Relaxed structures: ZrPtSe2Te2

One point defect at a time was put into ZrPtSe2Te2: Se vacancy; Te vacancy; H interstitial. The perfect cell has 24 atoms. Its lattice was held, and the atoms relaxed.

ZrPtSe2Te2 (P-3m1), relaxed in rVV10 (our DFT code):
{"group": "P-3m1", "cell": {"a": 3.95, "c": 11.966}, "sites": [["Pt", "1a", 0, 0, 0], ["Se", "2d", "1/3", "2/3", 0.37], ["Te", "2d", "1/3", "2/3", 0.8768], ["Zr", "1b", 0, 0, 0.5]]}

ZrPtSe2Te2 (P-3m1), relaxed in rev-vdW-DF2 (CP2K):
{"group": "P-3m1", "cell": {"a": 3.913, "c": 12.069}, "sites": [["Pt", "1a", 0, 0, 0], ["Se", "2d", "1/3", "2/3", 0.6282], ["Te", "2d", "1/3", "2/3", 0.1231], ["Zr", "1b", 0, 0, 0.5]]}

A neutral Se vacancy in ZrPtSe2Te2 (P-3m1), 24-atom cell, relaxed in r2SCAN+D3(BJ) (our DFT code):
{"group": "P3m1", "cell": {"a": 7.778, "c": 12.016}, "sites": [["Pt", "1c", "2/3", "1/3", 0.0093], ["Pt", "3d", 0.1663, 0.3326, 0.9993], ["Se", "1b", "1/3", "2/3", 0.6629], ["Se", "3d", 0.0027, 0.5014, 0.368], ["Se", "3d", 0.3207, 0.1604, 0.6086], ["Te", "1a", 0, 0, 0.8787], ["Te", "1b", "1/3", "2/3", 0.1184], ["Te", "3d", 0.3252, 0.1626, 0.1225], ["Te", "3d", 0.5039, 0.0079, 0.8832], ["Zr", "1c", "2/3", "1/3", 0.4908], ["Zr", "3d", 0.1931, 0.3862, 0.5083]]}

A neutral Se vacancy in ZrPtSe2Te2 (P-3m1), 24-atom cell, relaxed in rVV10 (our DFT code):
{"group": "P3m1", "cell": {"a": 7.9, "c": 11.966}, "sites": [["Pt", "1c", "2/3", "1/3", 0.0109], ["Pt", "3d", 0.1661, 0.3322, 0.9992], ["Se", "1b", "1/3", "2/3", 0.6643], ["Se", "3d", 0.0023, 0.5012, 0.3653], ["Se", "3d", 0.3202, 0.1601, 0.61], ["Te", "1a", 0, 0, 0.8742], ["Te", "1b", "1/3", "2/3", 0.1219], ["Te", "3d", 0.3237, 0.1618, 0.1271], ["Te", "3d", 0.5043, 0.0087, 0.8799], ["Zr", "1c", "2/3", "1/3", 0.4909], ["Zr", "3d", 0.1931, 0.3863, 0.5078]]}

A neutral Se vacancy in ZrPtSe2Te2 (P-3m1), 24-atom cell, relaxed in rev-vdW-DF2 (CP2K):
{"group": "P3m1", "cell": {"a": 7.825, "c": 12.069}, "sites": [["Pt", "1a", 0, 0, 0.0093], ["Pt", "3d", 0.0008, 0.5004, 0.9993], ["Se", "1c", "2/3", "1/3", 0.661], ["Se", "3d", 0.1728, 0.3457, 0.61], ["Se", "3d", 0.3357, 0.1678, 0.3674], ["Te", "1b", "1/3", "2/3", 0.8749], ["Te", "1c", "2/3", "1/3", 0.1219], ["Te", "3d", 0.1708, 0.3416, 0.1263], ["Te", "3d", 0.3258, 0.1629, 0.8796], ["Zr", "1a", 0, 0, 0.4919], ["Zr", "3d", 0.526, 0.0519, 0.5078]]}

A neutral Te vacancy in ZrPtSe2Te2 (P-3m1), 24-atom cell, relaxed in r2SCAN+D3(BJ) (our DFT code):
{"group": "P3m1", "cell": {"a": 7.778, "c": 12.016}, "sites": [["Pt", "1b", "1/3", "2/3", 0.001], ["Pt", "3d", 0.3443, 0.1722, 0.9957], ["Se", "1a", 0, 0, 0.6275], ["Se", "1c", "2/3", "1/3", 0.3724], ["Se", "3d", 0.1673, 0.3346, 0.3729], ["Se", "3d", 0.5007, 0.0014, 0.6282], ["Te", "1c", "2/3", "1/3", 0.8758], ["Te", "3d", 0.1651, 0.3303, 0.8841], ["Te", "3d", 0.501, 0.0021, 0.1192], ["Zr", "1b", "1/3", "2/3", 0.5017], ["Zr", "3d", 0.3325, 0.1662, 0.4993]]}

A neutral Te vacancy in ZrPtSe2Te2 (P-3m1), 24-atom cell, relaxed in rVV10 (our DFT code):
{"group": "P3m1", "cell": {"a": 7.9, "c": 11.966}, "sites": [["Pt", "1b", "1/3", "2/3", 0.0017], ["Pt", "3d", 0.3438, 0.1719, 0.9963], ["Se", "1a", 0, 0, 0.6297], ["Se", "1c", "2/3", "1/3", 0.3697], ["Se", "3d", 0.1675, 0.335, 0.3704], ["Se", "3d", 0.501, 0.0019, 0.6304], ["Te", "1c", "2/3", "1/3", 0.872], ["Te", "3d", 0.1651, 0.3303, 0.8812], ["Te", "3d", 0.501, 0.002, 0.1236], ["Zr", "1b", "1/3", "2/3", 0.5019], ["Zr", "3d", 0.3321, 0.166, 0.4988]]}

A neutral Te vacancy in ZrPtSe2Te2 (P-3m1), 24-atom cell, relaxed in rev-vdW-DF2 (CP2K):
{"group": "P3m1", "cell": {"a": 7.825, "c": 12.069}, "sites": [["Pt", "1b", "1/3", "2/3", 0.0009], ["Pt", "3d", 0.3423, 0.1712, 0.9962], ["Se", "1a", 0, 0, 0.6283], ["Se", "1c", "2/3", "1/3", 0.372], ["Se", "3d", 0.1674, 0.3349, 0.3726], ["Se", "3d", 0.5009, 0.0018, 0.6291], ["Te", "1c", "2/3", "1/3", 0.8722], ["Te", "3d", 0.1655, 0.331, 0.88], ["Te", "3d", 0.5008, 0.0016, 0.123], ["Zr", "1b", "1/3", "2/3", 0.502], ["Zr", "3d", 0.3324, 0.1662, 0.4995]]}

A neutral H interstitial in ZrPtSe2Te2 (P-3m1), 24-atom cell, relaxed in r2SCAN+D3(BJ) (our DFT code):
25
Lattice="7.7775 0 0 -3.8888 6.7355 0 0 0 12.0161" pbc="T T T"
Pt 5.755 3.334 0.008
Te -0.056 2.222 1.427
Te 3.789 2.222 1.427
Te -2.022 5.584 1.438
Te 1.867 5.579 1.419
Se 5.755 1.111 4.198
Se -0.054 4.471 4.442
Se 3.787 4.471 4.442
Se 1.867 1.004 4.538
Zr 1.867 3.254 5.916
Zr 4.054 0.041 6.035
Zr 7.457 0.041 6.035
Zr 5.755 3.458 5.963
H 5.755 0.73 6.606
Se -2.022 5.611 7.449
Se -0.09 2.256 7.51
Se 3.823 2.256 7.51
Se 1.867 5.309 7.609
Te 1.867 1.089 10.554
Te 5.755 1.095 10.573
Te -0.097 4.465 10.56
Te 3.83 4.465 10.56
Pt 1.867 3.345 11.977
Pt -0.081 6.709 12.01
Pt 3.815 6.709 12.01

A neutral H interstitial in ZrPtSe2Te2 (P-3m1), 24-atom cell, relaxed in rVV10 (our DFT code):
25
Lattice="7.9003 0 0 -3.9501 6.8418 0 0 0 11.9661" pbc="T T T"
Pt 5.846 3.387 0.004
Te -0.053 2.259 1.461
Te 3.845 2.259 1.461
Te -2.054 5.674 1.473
Te 1.896 5.669 1.45
Se 5.846 1.108 4.148
Se -0.058 4.533 4.401
Se 3.85 4.533 4.401
Se 1.896 1.02 4.499
Zr 1.896 3.302 5.89
Zr 4.127 0.047 6.014
Zr 7.566 0.047 6.014
Zr 5.846 3.533 5.952
H 5.846 0.74 6.597
Se -0.089 2.288 7.51
Se 3.881 2.288 7.51
Se -2.054 5.7 7.453
Se 1.896 5.388 7.607
Te 1.896 1.108 10.458
Te 5.846 1.114 10.479
Te -0.1 4.536 10.466
Te 3.892 4.536 10.466
Pt 1.896 3.399 11.92
Pt -0.083 6.817 11.953
Pt 3.875 6.817 11.953

A neutral H interstitial in ZrPtSe2Te2 (P-3m1), 24-atom cell, relaxed in rev-vdW-DF2 (CP2K):
25
Lattice="7.8252 0 0 -3.9126 6.7768 0 0 0 12.0687" pbc="T T T"
Pt 5.791 3.353 0.007
Te -0.053 2.237 1.478
Te 3.81 2.237 1.478
Te -2.035 5.618 1.488
Te 1.878 5.616 1.468
Se 5.791 1.107 4.211
Se -0.054 4.494 4.455
Se 3.81 4.494 4.455
Se 1.878 1.008 4.554
Zr 1.878 3.269 5.938
Zr 5.791 3.496 5.995
Zr 4.087 0.044 6.062
Zr 7.494 0.044 6.062
H 5.791 0.727 6.64
Se -0.091 2.268 7.55
Se 3.847 2.268 7.55
Se -2.035 5.648 7.491
Se 1.878 5.336 7.648
Te 1.878 1.098 10.554
Te 5.791 1.101 10.573
Te -0.099 4.494 10.561
Te 3.855 4.494 10.561
Pt 1.878 3.368 12.028
Pt -0.082 6.752 12.062
Pt 3.839 6.752 12.062
